Relaxed structures: MgVO3

In MgVO3, every Mg atom was replaced by Cu, Zn or Cd. Each began in the structure of MgVO3, and the atoms and the lattice relaxed within its symmetry.

MgVO3 (Cmcm), spin-polarized, relaxed in SOGGA (VASP):
{"group": "Cmcm", "cell": {"a": 5.23, "b": 10.137, "c": 5.214}, "sites": [["Mg", "4c", 0, 0.0758, 0.25], ["O", "4c", 0, 0.2671, 0.25], ["O", "8e", 0.237, 0.5, 0], ["V", "4c", 0, 0.4301, 0.25]]}

CuVO3 (Cmcm), relaxed in PBEsol (our DFT code):
{"group": "Cmcm", "cell": {"a": 5.279, "b": 10.053, "c": 5.149}, "sites": [["Cu", "4c", 0, 0.0929, 0.25], ["O", "4c", 0, 0.2767, 0.25], ["O", "8e", 0.2319, 0.5, 0], ["V", "4c", 0, 0.4394, 0.25]]}

CuVO3 (Cmcm), relaxed in SOGGA (VASP):
{"group": "Cmcm", "cell": {"a": 5.274, "b": 10.04, "c": 5.149}, "sites": [["Cu", "4c", 0, 0.0919, 0.25], ["O", "4c", 0, 0.2763, 0.25], ["O", "8e", 0.2326, 0.5, 0], ["V", "4c", 0, 0.4394, 0.25]]}

CuVO3 (Cmcm), relaxed in r2SCAN+D3(BJ)-ATM (our DFT code):
{"group": "Cmcm", "cell": {"a": 5.298, "b": 10.064, "c": 5.155}, "sites": [["Cu", "4c", 0, 0.0927, 0.25], ["O", "4c", 0, 0.2772, 0.25], ["O", "8e", 0.2301, 0.5, 0], ["V", "4c", 0, 0.4393, 0.25]]}

CuVO3 (Cmcm), relaxed in HSE06 (our DFT code):
{"group": "Cmcm", "cell": {"a": 5.4, "b": 10.258, "c": 5.145}, "sites": [["Cu", "4c", 0, 0.0996, 0.25], ["O", "4c", 0, 0.2856, 0.25], ["O", "8e", 0.2222, 0.5, 0], ["V", "4c", 0, 0.4419, 0.25]]}

CuVO3 (Cmcm), relaxed in HISS (our DFT code):
{"group": "Cmcm", "cell": {"a": 5.405, "b": 10.227, "c": 5.128}, "sites": [["Cu", "4c", 0, 0.0991, 0.25], ["O", "4c", 0, 0.2872, 0.25], ["O", "8e", 0.2201, 0.5, 0], ["V", "4c", 0, 0.4421, 0.25]]}

CuVO3 (Cmcm), relaxed in LDA (CP2K):
{"group": "Cmcm", "cell": {"a": 5.205, "b": 10.045, "c": 5.09}, "sites": [["Cu", "4c", 0, 0.0935, 0.25], ["O", "4c", 0, 0.2765, 0.25], ["O", "8e", 0.2345, 0.5, 0], ["V", "4c", 0, 0.4387, 0.25]]}

ZnVO3 (Cmcm), spin-polarized, relaxed in SOGGA (VASP):
{"group": "Cmcm", "cell": {"a": 5.245, "b": 10.172, "c": 5.187}, "sites": [["O", "4c", 0, 0.2663, 0.25], ["O", "8e", 0.2359, 0.5, 0], ["V", "4c", 0, 0.4289, 0.25], ["Zn", "4c", 0, 0.0798, 0.25]]}

ZnVO3 (Cmcm), spin-polarized, relaxed in r2SCAN+D3(BJ)-ATM (our DFT code):
{"group": "Cmcm", "cell": {"a": 5.251, "b": 10.124, "c": 5.201}, "sites": [["O", "4c", 0, 0.2654, 0.25], ["O", "8e", 0.2362, 0.5, 0], ["V", "4c", 0, 0.4283, 0.25], ["Zn", "4c", 0, 0.0779, 0.25]]}

ZnVO3 (Cmcm), spin-polarized, relaxed in HISS (our DFT code):
{"group": "Cmcm", "cell": {"a": 5.257, "b": 10.07, "c": 5.199}, "sites": [["O", "4c", 0, 0.2679, 0.25], ["O", "8e", 0.2348, 0.5, 0], ["V", "4c", 0, 0.4293, 0.25], ["Zn", "4c", 0, 0.0783, 0.25]]}

ZnVO3 (Cmcm), spin-polarized, relaxed in LDA (CP2K):
{"group": "Cmcm", "cell": {"a": 5.186, "b": 10.135, "c": 5.13}, "sites": [["O", "4c", 0, 0.2661, 0.25], ["O", "8e", 0.2365, 0.5, 0], ["V", "4c", 0, 0.4288, 0.25], ["Zn", "4c", 0, 0.0812, 0.25]]}

CdVO3 (Cmcm), spin-polarized, relaxed in r2SCAN (our DFT code):
{"group": "Cmcm", "cell": {"a": 5.52, "b": 11.035, "c": 5.304}, "sites": [["Cd", "4c", 0, 0.0946, 0.25], ["O", "4c", 0, 0.287, 0.25], ["O", "8e", 0.2231, 0.5, 0], ["V", "4c", 0, 0.437, 0.25]]}

CdVO3 (Cmcm), spin-polarized, relaxed in PBEsol (our DFT code):
{"group": "Cmcm", "cell": {"a": 5.511, "b": 11.016, "c": 5.267}, "sites": [["Cd", "4c", 0, 0.0955, 0.25], ["O", "4c", 0, 0.287, 0.25], ["O", "8e", 0.2228, 0.5, 0], ["V", "4c", 0, 0.4372, 0.25]]}

CdVO3 (Cmcm), spin-polarized, relaxed in SOGGA (VASP):
{"group": "Cmcm", "cell": {"a": 5.519, "b": 11.042, "c": 5.266}, "sites": [["Cd", "4c", 0, 0.0957, 0.25], ["O", "4c", 0, 0.2873, 0.25], ["O", "8e", 0.2224, 0.5, 0], ["V", "4c", 0, 0.4374, 0.25]]}

CdVO3 (Cmcm), spin-polarized, relaxed in r2SCAN+D3(BJ)-ATM (our DFT code):
{"group": "Cmcm", "cell": {"a": 5.501, "b": 11.029, "c": 5.289}, "sites": [["Cd", "4c", 0, 0.0951, 0.25], ["O", "4c", 0, 0.2869, 0.25], ["O", "8e", 0.2235, 0.5, 0], ["V", "4c", 0, 0.4369, 0.25]]}

CdVO3 (Cmcm), spin-polarized, relaxed in HSE06 (our DFT code):
{"group": "Cmcm", "cell": {"a": 5.527, "b": 10.981, "c": 5.31}, "sites": [["Cd", "4c", 0, 0.0943, 0.25], ["O", "4c", 0, 0.288, 0.25], ["O", "8e", 0.2224, 0.5, 0], ["V", "4c", 0, 0.4374, 0.25]]}

CdVO3 (Cmcm), spin-polarized, relaxed in HISS (our DFT code):
{"group": "Cmcm", "cell": {"a": 5.504, "b": 10.914, "c": 5.298}, "sites": [["Cd", "4c", 0, 0.0942, 0.25], ["O", "4c", 0, 0.2882, 0.25], ["O", "8e", 0.2227, 0.5, 0], ["V", "4c", 0, 0.4376, 0.25]]}

CdVO3 (Cmcm), spin-polarized, relaxed in LDA (CP2K):
{"group": "Cmcm", "cell": {"a": 5.474, "b": 11.061, "c": 5.176}, "sites": [["Cd", "4c", 0, 0.0991, 0.25], ["O", "4c", 0, 0.2892, 0.25], ["O", "8e", 0.2232, 0.5, 0], ["V", "4c", 0, 0.4385, 0.25]]}
